Relaxed structures from a DFT study of interstitial Mo in HfSiO4 (I41/amd)

They can include metastable forms and reference structures, such as a clean host or a free molecule. Learned potentials proposed many of the starting structures, and made any amorphous part.

A periodic cell (Hf16MoO64Si16, charge +2, net moment 2 μB), relaxed in DD-RSH-CAM:
97
Lattice="6.5812 -6.5812 5.9708 6.5812 6.5812 5.9708 -6.5812 -6.5812 5.9708" pbc="T T T"
Mo 1.637 0.111 1.488
O -1.217 -1.727 2.654
O 1.224 -1.611 2.682
Si -0.026 -1.653 3.74
Hf 3.377 1.668 3.757
O 3.303 -0.448 4.117
O 3.319 -2.866 4.164
O 0.026 -2.856 4.802
O -0.032 -0.423 4.786
Hf 0.026 -4.946 5.198
Si 3.286 -1.638 5.223
O -2.06 -4.837 5.533
O 2.067 -4.952 5.641
O 4.448 -4.939 5.606
O 2.072 1.627 5.569
O 4.483 1.645 5.631
O -4.522 -5.057 5.937
O 2.076 -1.643 6.288
O 4.489 -1.626 6.295
Si 3.266 -4.946 6.718
Si -3.093 -4.848 6.722
Hf -0.007 -1.661 6.722
Hf 6.573 -1.634 6.714
Si 3.254 1.634 6.683
Hf 6.425 4.813 6.655
O -0.02 -6.146 7.122
O -0.014 -3.739 7.133
O 6.439 -3.716 7.087
O 6.59 0.42 7.116
O 6.593 2.811 7.108
O 6.194 -6.146 7.183
O -2.92 -6.146 7.735
O 3.295 -6.146 7.797
O -3.164 -3.716 7.832
O 3.289 -3.739 7.785
O 3.26 0.437 7.768
O 3.251 2.833 7.766
Hf 3.268 -8.229 8.214
Si 0.008 -4.946 8.2
Si 6.368 -4.848 8.197
Hf 3.281 -1.66 8.197
Si 6.589 1.614 8.19
Hf -3.151 -8.35 8.264
O -1.147 -8.275 8.63
O 1.229 -8.22 8.621
O 5.359 -1.664 8.632
O 7.77 -1.677 8.613
O -1.215 -1.626 8.624
O 1.199 -1.643 8.631
O 7.798 -5.057 8.981
O 5.373 1.628 9.233
O 1.208 -4.952 9.277
O -1.173 -4.939 9.312
O 7.778 1.63 9.279
O 5.335 -4.837 9.385
Hf 3.327 1.635 9.619
Si 0.048 -8.24 9.708
Hf 3.249 -4.946 9.721
Si 6.571 -1.67 9.699
Si -0.011 -1.638 9.696
Hf 9.845 1.615 9.709
O 3.24 -9.468 10.123
O 3.297 -7.042 10.118
O 3.249 -2.856 10.117
O 9.826 -2.865 10.118
O 9.843 -0.454 10.116
O 3.307 -0.423 10.133
O 0.03 -9.447 10.772
O 0.013 -7.035 10.773
O -0.044 -2.866 10.755
O 6.616 -2.887 10.767
O 6.559 -0.461 10.771
O -0.028 -0.448 10.802
Hf -0.102 -11.494 11.162
Si 3.284 -8.251 11.191
Hf 0.011 -4.966 11.181
Si 3.301 -1.653 11.178
Si 9.807 -1.658 11.182
Hf 6.529 -4.946 11.27
O 2.078 -4.951 11.611
O 4.483 -4.954 11.656
O 2.051 -1.611 12.237
O 2.086 -8.258 12.276
O 4.497 -8.245 12.258
O 4.492 -1.726 12.265
O 11.003 -1.693 12.259
O 8.627 -1.638 12.268
Si 3.267 -4.967 12.7
Hf 6.588 -1.647 12.676
O 6.596 -6.144 13.122
O 6.605 -3.748 13.123
O 3.266 -6.161 13.774
O 3.263 -3.77 13.781
Hf 3.283 -8.216 14.176
Si 6.602 -4.947 14.207
O 7.784 -4.954 15.32
O 5.372 -4.936 15.259

A periodic cell (Hf16MoO64Si16, charge +1, net moment 1 μB), relaxed in DD-RSH-CAM:
97
Lattice="6.5812 -6.5812 5.9708 6.5812 6.5812 5.9708 -6.5812 -6.5812 5.9708" pbc="T T T"
Mo 1.637 0.132 1.488
O -1.23 -1.719 2.66
O 1.206 -1.629 2.676
Si -0.032 -1.654 3.734
Hf 3.346 1.64 3.717
O 3.317 -0.451 4.14
O 3.305 -2.865 4.169
O 0.02 -2.855 4.802
O -0.033 -0.429 4.788
Hf 0.029 -4.947 5.193
Si 3.289 -1.647 5.231
O -2.047 -4.842 5.529
O 2.069 -4.951 5.64
O 4.448 -4.922 5.604
O 2.068 1.619 5.58
O 4.479 1.638 5.625
O -4.498 -5.013 5.861
O 2.077 -1.644 6.293
O 4.49 -1.64 6.305
Si -3.099 -4.874 6.709
Si 3.27 -4.945 6.716
Hf -0.008 -1.66 6.715
Hf 6.575 -1.643 6.714
Si 3.258 1.63 6.682
Hf 6.464 4.861 6.654
O -0.005 -6.146 7.125
O -0.01 -3.739 7.132
O 6.461 -3.722 7.108
O 6.586 0.419 7.118
O 6.592 2.817 7.103
O 6.128 -6.134 7.185
O -2.854 -6.134 7.734
O 3.28 -6.146 7.794
O -3.186 -3.722 7.81
O 3.285 -3.739 7.787
O 3.265 0.433 7.769
O 3.25 2.83 7.766
Hf 3.274 -8.232 8.202
Si 0.005 -4.945 8.202
Si 6.373 -4.874 8.21
Hf 3.283 -1.66 8.203
Si 6.587 1.623 8.185
Hf -3.19 -8.302 8.265
O -1.151 -8.274 8.632
O 1.228 -8.229 8.627
O 5.361 -1.664 8.636
O 7.77 -1.672 8.615
O -1.216 -1.64 8.614
O 1.198 -1.644 8.626
O 7.773 -5.013 9.058
O 5.372 1.631 9.231
O 1.206 -4.951 9.278
O -1.173 -4.922 9.314
O 7.778 1.631 9.277
O 5.322 -4.841 9.39
Hf 3.317 1.637 9.636
Si 0.041 -8.249 9.711
Hf 3.246 -4.947 9.725
Si 6.574 -1.668 9.702
Si -0.015 -1.648 9.688
Hf 9.857 1.625 9.706
O 3.244 -9.463 10.118
O 3.292 -7.038 10.12
O 3.255 -2.855 10.117
O 9.829 -2.872 10.108
O 9.845 -0.458 10.114
O 3.308 -0.429 10.131
O 0.027 -9.453 10.782
O 0.01 -7.04 10.776
O -0.031 -2.866 10.75
O 6.612 -2.881 10.771
O -0.043 -0.451 10.779
O 6.564 -0.457 10.77
Hf -0.071 -11.522 11.202
Si 3.282 -8.249 11.188
Hf -0.001 -4.956 11.184
Si 3.307 -1.654 11.185
Si 9.815 -1.667 11.178
Hf 6.54 -4.945 11.254
O 2.078 -4.951 11.613
O 4.484 -4.95 11.658
O 2.069 -1.629 12.243
O 2.085 -8.253 12.274
O 4.495 -8.245 12.254
O 4.505 -1.719 12.259
O 11.006 -1.692 12.257
O 8.627 -1.648 12.262
Si 3.268 -4.958 12.705
Hf 6.582 -1.65 12.688
O 6.591 -6.148 13.12
O 6.605 -3.752 13.123
O 3.27 -6.162 13.772
O 3.264 -3.765 13.786
Hf 3.281 -8.224 14.176
Si 6.598 -4.951 14.208
O 7.788 -4.962 15.309
O 5.377 -4.943 15.265

A periodic cell (Hf16MoO64Si16), relaxed in DD-RSH-CAM:
97
Lattice="6.5812 -6.5812 5.9708 6.5812 6.5812 5.9708 -6.5812 -6.5812 5.9708" pbc="T T T"
Mo 1.637 0.178 1.491
O -1.22 -1.703 2.667
O 1.217 -1.648 2.708
Si -0.024 -1.656 3.744
Hf 3.318 1.621 3.706
O 3.295 -2.87 4.166
O 3.326 -0.453 4.16
O 0.003 -2.86 4.815
O -0.028 -0.437 4.802
Hf 0.018 -4.949 5.204
Si 3.29 -1.658 5.23
O 2.063 -4.954 5.641
O -2.054 -4.877 5.561
O 4.445 -4.91 5.599
O 2.068 1.615 5.611
O 4.482 1.632 5.633
O -4.475 -4.941 5.735
O 2.077 -1.652 6.294
O 4.49 -1.652 6.307
Si -3.153 -4.893 6.718
Si 3.271 -4.946 6.711
Hf -0.009 -1.661 6.718
Hf 6.573 -1.652 6.709
Si 3.268 1.628 6.695
Hf 6.498 4.887 6.668
O -0.001 -6.15 7.133
O -0.008 -3.743 7.133
O 6.473 -3.717 7.116
O 6.58 0.418 7.124
O 6.586 2.818 7.113
O 6.101 -6.131 7.15
O 3.276 -6.15 7.786
O -2.827 -6.13 7.77
O -3.198 -3.716 7.803
O 3.283 -3.743 7.785
O 3.274 0.427 7.776
O 3.258 2.831 7.776
Hf 3.283 -8.235 8.196
Si 0.004 -4.946 8.208
Si 6.428 -4.893 8.202
Hf 3.285 -1.661 8.2
Si 6.581 1.624 8.193
Hf -3.225 -8.276 8.25
O -1.157 -8.275 8.627
O 1.228 -8.236 8.63
O -1.215 -1.654 8.61
O 1.198 -1.653 8.625
O 5.362 -1.657 8.633
O 7.771 -1.666 8.618
O 7.751 -4.942 9.183
O 1.212 -4.954 9.278
O -1.17 -4.911 9.32
O 5.371 1.632 9.25
O 7.777 1.63 9.279
O 5.329 -4.877 9.358
Si 0.032 -8.253 9.708
Hf 3.259 -4.948 9.713
Si -0.016 -1.659 9.688
Si 6.572 -1.662 9.7
Hf 3.299 1.638 9.666
Hf 9.865 1.632 9.704
O 3.264 -9.449 10.115
O 3.289 -7.036 10.118
O 3.272 -2.86 10.104
O 9.834 -2.872 10.108
O 9.849 -0.459 10.116
O 3.303 -0.437 10.116
O 0.022 -9.454 10.782
O 0.008 -7.041 10.774
O -0.022 -2.871 10.752
O 6.592 -2.868 10.775
O -0.053 -0.454 10.758
O 6.565 -0.454 10.771
Hf -0.043 -11.544 11.213
Si 3.284 -8.243 11.19
Hf -0.009 -4.948 11.187
Hf 6.556 -4.943 11.223
Si 3.298 -1.656 11.174
Si 9.824 -1.671 11.181
O 2.079 -4.952 11.61
O 4.485 -4.95 11.639
O 2.056 -1.648 12.209
O 2.085 -8.246 12.272
O 4.493 -8.238 12.256
O 4.493 -1.702 12.253
O 8.627 -1.654 12.259
O 11.012 -1.694 12.262
Si 3.275 -4.957 12.697
Hf 6.574 -1.655 12.692
O 6.582 -6.154 13.114
O 6.598 -3.75 13.114
O 3.276 -6.163 13.765
O 3.27 -3.763 13.776
Hf 3.282 -8.232 14.182
Si 6.588 -4.953 14.195
O 7.789 -4.966 15.279
O 5.373 -4.948 15.256

A periodic cell (Hf16MoO64Si16, charge -1, net moment 1 μB), relaxed in DD-RSH-CAM:
97
Lattice="6.5812 -6.5812 5.9708 6.5812 6.5812 5.9708 -6.5812 -6.5812 5.9708" pbc="T T T"
O 1.181 -1.626 2.617
O -1.255 -1.7 2.669
Si -0.029 -1.607 3.703
Hf 3.277 1.671 3.778
O 3.262 -2.847 4.139
O 3.25 -0.435 4.132
O 0.014 -2.824 4.777
O 0.015 -0.415 4.793
Hf 0.009 -4.915 5.201
Si 3.271 -1.637 5.21
O -2.06 -4.86 5.602
O 2.054 -4.945 5.649
O 4.413 -4.866 5.564
O 4.498 1.619 5.641
O -4.467 -4.978 5.718
O 2.105 1.585 5.723
O 2.082 -1.651 6.292
O 4.481 -1.64 6.277
Hf 6.441 4.836 6.6
Si -3.183 -4.868 6.74
Si 3.278 -4.949 6.702
Hf 6.566 -1.699 6.723
Hf -0.004 -1.639 6.679
Si 3.322 1.611 6.75
O 6.067 -6.298 6.875
O -0.01 -6.138 7.135
O -0.004 -3.734 7.125
O 6.591 0.385 7.138
O 6.546 2.777 7.099
O 6.483 -3.718 7.158
Mo -5.056 -6.447 7.276
O 3.281 -6.162 7.767
O -2.997 -6.133 7.774
O 3.312 -3.752 7.775
O -3.209 -3.69 7.815
O 3.334 0.41 7.825
O 3.3 2.82 7.817
Hf -3.264 -8.291 8.217
Hf 3.27 -8.252 8.208
Si 0.015 -4.936 8.213
Hf 3.298 -1.674 8.197
Si 6.57 1.601 8.193
Si 6.827 -4.871 8.314
O -1.195 -8.26 8.645
O 1.205 -8.248 8.638
O -1.209 -1.662 8.572
O 1.217 -1.724 8.582
O 5.362 -1.631 8.629
O 7.773 -1.664 8.668
O 1.24 -4.952 9.265
O -1.175 -4.937 9.305
O 5.474 -4.95 9.308
O 5.371 1.626 9.27
O 7.781 1.649 9.262
O 7.799 -4.419 9.604
Si 0.001 -1.704 9.633
Si 0.008 -8.27 9.717
Hf 3.38 -4.962 9.67
Si 6.547 -1.627 9.725
Hf 3.285 1.617 9.703
Hf 9.858 1.642 9.688
O 3.241 -9.459 10.134
O 3.283 -7.042 10.109
O 3.347 -2.885 10.075
O 9.902 -2.839 10.115
O 3.272 -0.474 10.143
O 9.842 -0.437 10.126
O -0.062 -2.911 10.704
O 0.034 -0.495 10.665
O -0.011 -9.465 10.794
O 0.008 -7.053 10.773
O 6.562 -0.392 10.764
O 6.43 -2.763 10.869
Si 3.273 -8.242 11.19
Hf 0.02 -4.984 11.177
Hf 6.593 -4.876 11.237
Si 3.29 -1.713 11.18
Si 9.798 -1.653 11.186
Hf -0.096 -11.591 11.268
O 2.091 -4.96 11.6
O 4.494 -4.95 11.613
O 4.492 -8.226 12.24
O 2.058 -1.865 12.195
O 8.59 -1.655 12.248
O 2.082 -8.246 12.285
O 4.464 -1.661 12.288
O 10.965 -1.733 12.271
Si 3.287 -4.961 12.675
Hf 6.541 -1.63 12.707
O 6.589 -6.16 13.134
O 6.58 -3.74 13.145
O 3.283 -6.164 13.751
O 3.308 -3.776 13.772
Hf 3.28 -8.218 14.186
Si 6.594 -4.96 14.212
O 5.368 -4.967 15.262
O 7.804 -4.963 15.275

A periodic cell (Hf16MoO64Si16, charge -2), relaxed in DD-RSH-CAM:
97
Lattice="6.5812 -6.5812 5.9708 6.5812 6.5812 5.9708 -6.5812 -6.5812 5.9708" pbc="T T T"
O 1.196 -1.652 2.635
O -1.244 -1.691 2.669
Hf 3.057 1.569 3.559
Si -0.018 -1.595 3.709
O 3.317 -0.472 4.144
O 3.279 -2.875 4.163
O 0.018 -2.817 4.78
O 0.02 -0.409 4.805
Hf 0.02 -4.907 5.198
Si 3.294 -1.66 5.224
O -2.046 -4.858 5.556
O 2.066 -4.947 5.649
O 4.434 -4.896 5.581
O -4.446 -4.969 5.687
O 2.083 1.536 5.682
O 4.544 1.587 5.716
O 2.091 -1.658 6.296
O 4.493 -1.666 6.302
Hf 6.463 4.873 6.615
Si 3.287 -4.96 6.706
Si -3.159 -4.879 6.707
Hf 6.577 -1.701 6.734
Hf -0.005 -1.635 6.683
Si 3.306 1.591 6.71
O 6.112 -6.264 6.957
O 0.002 -6.132 7.129
O -0.008 -3.731 7.121
O 6.613 0.386 7.148
O 6.571 2.803 7.104
O 6.503 -3.731 7.164
Mo -4.953 -6.416 7.365
O -2.84 -6.144 7.718
O -3.161 -3.67 7.75
O 3.277 -6.176 7.764
O 3.311 -3.761 7.781
O 3.3 0.402 7.819
O 3.26 2.807 7.791
Hf -3.251 -8.262 8.244
Hf 3.277 -8.261 8.193
Si -0.003 -4.933 8.219
Hf 3.295 -1.678 8.203
Si 6.583 1.615 8.182
Si 6.829 -4.877 8.348
O -1.17 -8.276 8.648
O 1.22 -8.249 8.639
O -1.21 -1.653 8.569
O 1.211 -1.707 8.598
O 5.358 -1.635 8.634
O 7.762 -1.646 8.67
O 5.375 1.638 9.246
O 5.442 -4.978 9.319
O -1.184 -4.938 9.309
O 1.238 -4.949 9.254
O 7.783 1.656 9.271
O 7.684 -4.232 9.632
Si -0.014 -1.698 9.643
Si 0.026 -8.278 9.725
Hf 3.356 -4.969 9.68
Si 6.539 -1.624 9.734
Hf 3.29 1.617 9.678
Hf 9.871 1.633 9.697
O 3.251 -9.456 10.117
O 3.276 -7.045 10.108
O 3.325 -2.883 10.086
O 9.874 -2.859 10.072
O 3.285 -0.471 10.136
O 9.848 -0.452 10.129
O -0.062 -2.896 10.714
O -0.019 -0.488 10.68
O 0.01 -9.475 10.799
O 0.018 -7.067 10.785
O 6.567 -0.377 10.759
O 6.355 -2.723 10.908
Si 3.278 -8.244 11.186
Hf -0.042 -4.978 11.162
Hf 6.565 -4.853 11.244
Si 3.278 -1.701 11.182
Si 9.8 -1.696 11.165
Hf -0.054 -11.602 11.302
O 2.075 -4.959 11.597
O 4.474 -4.947 11.626
O 4.503 -8.214 12.225
O 2.017 -1.798 12.169
O 8.593 -1.681 12.237
O 2.09 -8.255 12.282
O 4.44 -1.671 12.299
O 10.975 -1.743 12.259
Si 3.259 -4.957 12.683
Hf 6.533 -1.617 12.715
O 6.577 -6.161 13.141
O 6.586 -3.739 13.151
O 3.273 -6.164 13.758
O 3.283 -3.77 13.775
Hf 3.28 -8.232 14.193
Si 6.589 -4.96 14.217
O 5.366 -4.96 15.263
O 7.799 -4.975 15.277

A periodic cell (Hf16MoO64Si16, charge -3, net moment 1 μB), relaxed in DD-RSH-CAM:
97
Lattice="6.5812 -6.5812 5.9708 6.5812 6.5812 5.9708 -6.5812 -6.5812 5.9708" pbc="T T T"
Mo 1.629 0.07 1.49
O -1.175 -1.654 2.61
O 1.263 -1.807 2.718
Hf 3.211 1.58 3.612
Si 0.009 -1.635 3.707
O 3.331 -2.908 4.212
O 3.254 -0.493 4.256
O -0.048 -2.842 4.803
O 0.033 -0.44 4.798
Hf -0.104 -4.926 5.241
Si 3.287 -1.703 5.282
O -2.211 -4.955 5.605
O 4.448 -4.917 5.595
O 4.506 1.597 5.643
O 2.038 -4.946 5.667
O 2.061 1.543 5.723
O 2.075 -1.725 6.332
O 4.491 -1.672 6.349
Si -3.626 -4.863 6.559
Hf 6.471 4.848 6.584
Si 3.285 -4.942 6.699
Hf -0.015 -1.653 6.679
Hf 6.574 -1.71 6.732
Si 3.307 1.592 6.707
O 6.201 -6.313 6.886
O -0.047 -3.752 7.121
O 6.536 2.775 7.101
O -0.02 -6.155 7.151
O 6.517 -3.72 7.194
O 6.589 0.382 7.152
O -3.247 -3.724 7.729
O 3.297 -6.154 7.768
O 3.322 -3.751 7.797
O 3.334 0.4 7.793
O 3.299 2.827 7.762
O -2.936 -6.299 8.021
Hf 3.323 -8.222 8.179
Si -0.008 -4.943 8.219
Hf 3.29 -1.653 8.238
Si 6.582 1.605 8.204
Hf -3.198 -8.311 8.33
Si 6.904 -4.853 8.367
O -1.131 -8.304 8.649
O -1.216 -1.676 8.567
O 1.2 -1.73 8.582
O 1.257 -8.266 8.664
O 7.768 -1.651 8.663
O 5.36 -1.628 8.652
O -1.172 -4.919 9.323
O 1.238 -4.946 9.252
O 5.487 -4.947 9.319
O 5.377 1.641 9.278
O 7.782 1.642 9.279
O 7.772 -4.252 9.641
Si -0.011 -1.706 9.632
Si 0.049 -8.279 9.734
Hf 3.38 -4.925 9.679
Si 6.548 -1.626 9.734
Hf 9.876 1.603 9.714
Hf 3.269 1.711 9.664
O 3.474 -9.319 9.994
O 3.29 -6.97 10.118
O 9.928 -2.866 10.072
O 3.321 -2.842 10.116
O 9.835 -0.465 10.117
O 3.238 -0.44 10.121
O -0.056 -2.911 10.703
O 0.026 -0.496 10.656
O -0.07 -9.448 10.817
O 0.021 -7.046 10.772
O 6.566 -0.389 10.772
O 6.381 -2.738 10.896
Si 3.307 -8.207 11.155
Hf -0.017 -4.98 11.175
Hf 6.586 -4.87 11.229
Si 9.806 -1.697 11.155
Si 3.264 -1.634 11.212
Hf 0.071 -11.587 11.313
O 2.09 -10.836 11.254
O 2.074 -4.939 11.611
O 4.479 -4.94 11.613
O 2.088 -8.232 12.227
O 4.495 -8.21 12.238
O 2.014 -1.806 12.206
O 8.598 -1.683 12.225
O 10.985 -1.727 12.24
O 4.448 -1.651 12.309
Si 3.274 -4.976 12.686
Hf 6.532 -1.641 12.712
O 6.524 -6.182 13.097
O 6.558 -3.754 13.128
O 3.265 -6.199 13.738
O 3.318 -3.804 13.787
Hf 3.282 -8.291 14.156
Si 6.549 -4.989 14.184
O 5.348 -4.985 15.242
O 7.796 -5.036 15.168

A periodic cell (Hf16MoO64Si16, charge -4), relaxed in DD-RSH-CAM:
97
Lattice="6.5812 -6.5812 5.9708 6.5812 6.5812 5.9708 -6.5812 -6.5812 5.9708" pbc="T T T"
Mo 1.635 0.102 1.493
O -1.176 -1.664 2.616
O 1.266 -1.796 2.711
Hf 3.09 1.529 3.502
Si 0.016 -1.63 3.703
O 3.332 -2.908 4.215
O 3.316 -0.5 4.236
O -0.036 -2.837 4.801
O 0.028 -0.441 4.801
Hf -0.082 -4.927 5.231
Si 3.302 -1.7 5.276
O -2.175 -4.972 5.582
O 4.458 -4.936 5.59
O 2.044 -4.942 5.675
O 2.075 1.527 5.688
O 4.556 1.593 5.729
O 2.082 -1.712 6.322
O 4.494 -1.671 6.355
Si -3.579 -4.897 6.553
Hf 6.475 4.886 6.594
Si 3.302 -4.947 6.696
Hf -0.013 -1.651 6.679
Hf 6.578 -1.714 6.731
Si 3.303 1.588 6.7
O 6.142 -6.292 6.993
O -0.009 -6.157 7.147
O -0.049 -3.751 7.123
O 6.57 2.796 7.104
O 6.5 -3.714 7.22
O 6.615 0.383 7.159
O -3.227 -3.716 7.7
O 3.285 -6.157 7.772
O 3.325 -3.75 7.795
O 3.304 0.397 7.796
O 3.261 2.825 7.761
O -2.87 -6.284 7.921
Hf 3.324 -8.22 8.171
Si -0.026 -4.947 8.222
Hf 3.287 -1.651 8.239
Si 6.596 1.617 8.197
Hf -3.202 -8.275 8.322
Si 6.857 -4.889 8.37
O -1.22 -1.672 8.562
O 1.194 -1.714 8.594
O -1.124 -8.319 8.651
O 1.262 -8.267 8.668
O 5.354 -1.623 8.659
O 7.762 -1.65 8.662
O 1.231 -4.942 9.244
O 5.451 -4.967 9.339
O -1.183 -4.936 9.328
O 5.379 1.648 9.257
O 7.782 1.646 9.29
O 7.708 -4.216 9.631
Si -0.027 -1.701 9.64
Si 0.055 -8.291 9.743
Hf 3.358 -4.926 9.688
Si 6.546 -1.631 9.737
Hf 9.898 1.606 9.716
Hf 3.275 1.714 9.657
O 3.493 -9.313 9.982
O 3.283 -6.97 10.122
O 9.894 -2.875 10.059
O 3.309 -2.837 10.118
O 9.833 -0.472 10.114
O 3.244 -0.441 10.119
O -0.056 -2.909 10.702
O -0.039 -0.501 10.679
O -0.037 -9.457 10.831
O 0.023 -7.053 10.775
O 6.574 -0.388 10.767
O 6.361 -2.731 10.908
Si 9.801 -1.71 11.146
Si 3.309 -8.212 11.153
Hf -0.042 -4.976 11.174
Hf 6.581 -4.867 11.234
Si 3.258 -1.629 11.216
O 2.151 -10.801 11.261
Hf 0.188 -11.637 11.421
O 2.074 -4.936 11.599
O 4.476 -4.934 11.633
O 2.094 -8.231 12.228
O 4.501 -8.205 12.231
O 2.009 -1.794 12.211
O 8.593 -1.686 12.221
O 10.979 -1.739 12.238
O 4.45 -1.662 12.303
Si 3.259 -4.964 12.693
Hf 6.532 -1.639 12.718
O 6.553 -6.184 13.094
O 6.595 -3.756 13.128
O 3.239 -6.198 13.73
O 3.284 -3.784 13.784
Hf 3.278 -8.296 14.159
Si 6.553 -4.993 14.19
O 7.78 -5.052 15.203
O 5.297 -4.988 15.157
